Relaxed structures: Ta2Nb3N5

One point defect at a time was put into Ta2Nb3N5: Nb vacancy (site 1 of 2); Ta vacancy. The perfect cell has 40 atoms. Its lattice was held, and the atoms relaxed.

A neutral Ta vacancy in Ta2Nb3N5 (P-6m2), 40-atom cell, relaxed in PBEsol (VASP):
{"group": "P3m1", "cell": {"a": 5.861, "c": 14.318}, "sites": [["N", "1b", "1/3", "2/3", 0.1003], ["N", "1b", "1/3", "2/3", 0.2996], ["N", "1b", "1/3", "2/3", 0.5001], ["N", "1b", "1/3", "2/3", 0.7037], ["N", "1b", "1/3", "2/3", 0.8961], ["N", "3d", 0.3313, 0.1656, 0.5024], ["N", "3d", 0.3317, 0.1659, 0.0982], ["N", "3d", 0.332, 0.166, 0.2996], ["N", "3d", 0.3513, 0.1756, 0.9002], ["N", "3d", 0.3514, 0.1757, 0.6996], ["Nb", "1a", 0, 0, 0.4023], ["Nb", "1a", 0, 0, 0.6104], ["Nb", "1a", 0, 0, 0.9895], ["Nb", "3d", 0.0002, 0.5001, 0.4011], ["Nb", "3d", 0.5016, 0.0032, 0.6011], ["Nb", "3d", 0.5016, 0.0032, 0.9987], ["Ta", "1a", 0, 0, 0.198], ["Ta", "3d", 0.0002, 0.5001, 0.1992], ["Ta", "3d", 0.5058, 0.0115, 0.7999]]}
